Relaxed structures: SnGe3C

In SnGe3C, every Sn atom was replaced by Si or Pb. Each began in the structure of SnGe3C, and the atoms and the lattice relaxed within its symmetry.

SnGe3C (Imm2), relaxed in PBEsol (VASP):
{"group": "Imm2", "cell": {"a": 3.221, "b": 21.865, "c": 5.234}, "sites": [["C", "4d", 0, 0.2173, 0.9747], ["Ge", "4d", 0, 0.1307, 0.8295], ["Ge", "4d", 0, 0.2791, 0.6958], ["Ge", "4d", 0, 0.375, 0.9493], ["Sn", "2a", 0, 0, 0.927], ["Sn", "2b", 0, 0.5, 0.9243]]}

SiGe3C (Imm2), relaxed in PBEsol (VASP):
{"group": "Imm2", "cell": {"a": 3.628, "b": 18.658, "c": 5.109}, "sites": [["C", "4d", 0, 0.2904, 0.014], ["Ge", "4d", 0, 0.1113, 0.0054], ["Ge", "4d", 0, 0.2142, 0.2963], ["Ge", "4d", 0, 0.3845, 0.2063], ["Si", "2a", 0, 0, 0.2168], ["Si", "2b", 0, 0.5, 0.989]]}

PbGe3C (Imm2), unstable to distortion according to a learned potential, relaxed in PBEsol (VASP):
{"group": "Imm2", "cell": {"a": 3.25, "b": 22.163, "c": 5.352}, "sites": [["C", "4d", 0, 0.2808, 0.9693], ["Ge", "4d", 0, 0.1285, 0.9459], ["Ge", "4d", 0, 0.2222, 0.6857], ["Ge", "4d", 0, 0.3661, 0.8199], ["Pb", "2a", 0, 0, 0.954], ["Pb", "2b", 0, 0.5, 0.9545]]}

PbGe3C (Imm2), held on the lattice of SnGe3C, relaxed in r2SCAN (VASP):
{"group": "Imm2", "cell": {"a": 3.245, "b": 21.923, "c": 5.262}, "sites": [["C", "4d", 0, 0.2815, 0.0285], ["Ge", "4d", 0, 0.128, 0.0511], ["Ge", "4d", 0, 0.2212, 0.3099], ["Ge", "4d", 0, 0.3668, 0.1797], ["Pb", "2a", 0, 0, 0.0568], ["Pb", "2b", 0, 0.5, 0.0546]]}

PbGe3C (Imm2), held on the lattice of SnGe3C, relaxed in PBEsol (VASP):
{"group": "Imm2", "cell": {"a": 3.221, "b": 21.866, "c": 5.234}, "sites": [["C", "4d", 0, 0.2184, 0.0348], ["Ge", "4d", 0, 0.1322, 0.1805], ["Ge", "4d", 0, 0.2781, 0.317], ["Ge", "4d", 0, 0.3727, 0.0609], ["Pb", "2a", 0, 0, 0.0316], ["Pb", "2b", 0, 0.5, 0.032]]}
